Relaxed structures: NbCu

In NbCu, every Nb atom was replaced by Mo or W. Each began in the structure of NbCu, and the atoms and the lattice relaxed within its symmetry.

NbCu (P63/mmc), relaxed in LDA (GPAW):
{"group": "P6_3/mmc", "cell": {"a": 3.939, "c": 4.635}, "sites": [["Cu", "2a", 0, 0, 0], ["Nb", "2c", "1/3", "2/3", 0.25]]}

NbCu (P63/mmc), relaxed in TM (VASP):
{"group": "P6_3/mmc", "cell": {"a": 3.997, "c": 4.661}, "sites": [["Cu", "2a", 0, 0, 0], ["Nb", "2c", "1/3", "2/3", 0.25]]}

NbCu (P63/mmc), relaxed in HSE06 (our DFT code):
{"group": "P6_3/mmc", "cell": {"a": 4.04, "c": 4.615}, "sites": [["Cu", "2a", 0, 0, 0], ["Nb", "2c", "1/3", "2/3", 0.25]]}

NbCu (P63/mmc), relaxed in HISS (our DFT code):
{"group": "P6_3/mmc", "cell": {"a": 4.039, "c": 4.592}, "sites": [["Cu", "2a", 0, 0, 0], ["Nb", "2c", "1/3", "2/3", 0.25]]}

MoCu (P63/mmc), unstable to distortion according to a learned potential, relaxed in r2SCAN (our DFT code):
{"group": "P6_3/mmc", "cell": {"a": 3.759, "c": 4.922}, "sites": [["Cu", "2a", 0, 0, 0], ["Mo", "2c", "1/3", "2/3", 0.25]]}

MoCu (P63/mmc), unstable to distortion according to a learned potential, relaxed in PBEsol (our DFT code):
{"group": "P6_3/mmc", "cell": {"a": 3.738, "c": 4.9}, "sites": [["Cu", "2a", 0, 0, 0], ["Mo", "2c", "1/3", "2/3", 0.25]]}

MoCu (P63/mmc), unstable to distortion according to a learned potential, relaxed in LDA (GPAW):
{"group": "P6_3/mmc", "cell": {"a": 3.702, "c": 4.873}, "sites": [["Cu", "2a", 0, 0, 0], ["Mo", "2c", "1/3", "2/3", 0.25]]}

MoCu (P63/mmc), unstable to distortion according to a learned potential, relaxed in TM (VASP):
{"group": "P6_3/mmc", "cell": {"a": 3.755, "c": 4.89}, "sites": [["Cu", "2a", 0, 0, 0], ["Mo", "2c", "1/3", "2/3", 0.25]]}

MoCu (P63/mmc), unstable to distortion according to a learned potential, relaxed in r2SCAN+SOC (our DFT code):
{"group": "P6_3/mmc", "cell": {"a": 3.759, "c": 4.922}, "sites": [["Cu", "2a", 0, 0, 0], ["Mo", "2c", "1/3", "2/3", 0.25]]}

MoCu (P63/mmc), unstable to distortion according to a learned potential, relaxed in HSE06 (our DFT code):
{"group": "P6_3/mmc", "cell": {"a": 3.75, "c": 4.917}, "sites": [["Cu", "2a", 0, 0, 0], ["Mo", "2c", "1/3", "2/3", 0.25]]}

MoCu (P63/mmc), unstable to distortion according to a learned potential, relaxed in HISS (our DFT code):
{"group": "P6_3/mmc", "cell": {"a": 3.748, "c": 4.879}, "sites": [["Cu", "2a", 0, 0, 0], ["Mo", "2c", "1/3", "2/3", 0.25]]}

WCu (P63/mmc), unstable to distortion according to a learned potential, relaxed in r2SCAN (our DFT code):
{"group": "P6_3/mmc", "cell": {"a": 3.753, "c": 4.919}, "sites": [["Cu", "2a", 0, 0, 0], ["W", "2c", "1/3", "2/3", 0.25]]}

WCu (P63/mmc), unstable to distortion according to a learned potential, relaxed in PBEsol (our DFT code):
{"group": "P6_3/mmc", "cell": {"a": 3.74, "c": 4.897}, "sites": [["Cu", "2a", 0, 0, 0], ["W", "2c", "1/3", "2/3", 0.25]]}

WCu (P63/mmc), unstable to distortion according to a learned potential, relaxed in LDA (GPAW):
{"group": "P6_3/mmc", "cell": {"a": 3.704, "c": 4.872}, "sites": [["Cu", "2a", 0, 0, 0], ["W", "2c", "1/3", "2/3", 0.25]]}

WCu (P63/mmc), unstable to distortion according to a learned potential, relaxed in TM (VASP):
{"group": "P6_3/mmc", "cell": {"a": 3.754, "c": 4.88}, "sites": [["Cu", "2a", 0, 0, 0], ["W", "2c", "1/3", "2/3", 0.25]]}

WCu (P63/mmc), unstable to distortion according to a learned potential, relaxed in r2SCAN+SOC (our DFT code):
{"group": "P6_3/mmc", "cell": {"a": 3.765, "c": 4.895}, "sites": [["Cu", "2a", 0, 0, 0], ["W", "2c", "1/3", "2/3", 0.25]]}

WCu (P63/mmc), unstable to distortion according to a learned potential, relaxed in HSE06 (our DFT code):
{"group": "P6_3/mmc", "cell": {"a": 3.73, "c": 4.969}, "sites": [["Cu", "2a", 0, 0, 0], ["W", "2c", "1/3", "2/3", 0.25]]}

WCu (P63/mmc), unstable to distortion according to a learned potential, relaxed in HISS (our DFT code):
{"group": "P6_3/mmc", "cell": {"a": 3.726, "c": 4.931}, "sites": [["Cu", "2a", 0, 0, 0], ["W", "2c", "1/3", "2/3", 0.25]]}

WCu (P63/mmc), held on the lattice of NbCu, relaxed in r2SCAN (our DFT code):
{"group": "P6_3/mmc", "cell": {"a": 4.009, "c": 4.688}, "sites": [["Cu", "2a", 0, 0, 0], ["W", "2c", "1/3", "2/3", 0.25]]}

WCu (P63/mmc), held on the lattice of NbCu, relaxed in PBEsol (our DFT code):
{"group": "P6_3/mmc", "cell": {"a": 3.981, "c": 4.666}, "sites": [["Cu", "2a", 0, 0, 0], ["W", "2c", "1/3", "2/3", 0.25]]}

WCu (P63/mmc), held on the lattice of NbCu, relaxed in LDA (GPAW):
{"group": "P6_3/mmc", "cell": {"a": 3.939, "c": 4.635}, "sites": [["Cu", "2a", 0, 0, 0], ["W", "2c", "1/3", "2/3", 0.25]]}

WCu (P63/mmc), held on the lattice of NbCu, relaxed in TM (VASP):
{"group": "P6_3/mmc", "cell": {"a": 3.997, "c": 4.659}, "sites": [["Cu", "2a", 0, 0, 0], ["W", "2c", "1/3", "2/3", 0.25]]}

WCu (P63/mmc), held on the lattice of NbCu, relaxed in r2SCAN+SOC (our DFT code):
{"group": "P6_3/mmc", "cell": {"a": 4.01, "c": 4.685}, "sites": [["Cu", "2a", 0, 0, 0], ["W", "2c", "1/3", "2/3", 0.25]]}

WCu (P63/mmc), held on the lattice of NbCu, relaxed in HSE06 (our DFT code):
{"group": "P6_3/mmc", "cell": {"a": 4.04, "c": 4.616}, "sites": [["Cu", "2a", 0, 0, 0], ["W", "2c", "1/3", "2/3", 0.25]]}

WCu (P63/mmc), held on the lattice of NbCu, relaxed in HISS (our DFT code):
{"group": "P6_3/mmc", "cell": {"a": 4.039, "c": 4.592}, "sites": [["Cu", "2a", 0, 0, 0], ["W", "2c", "1/3", "2/3", 0.25]]}
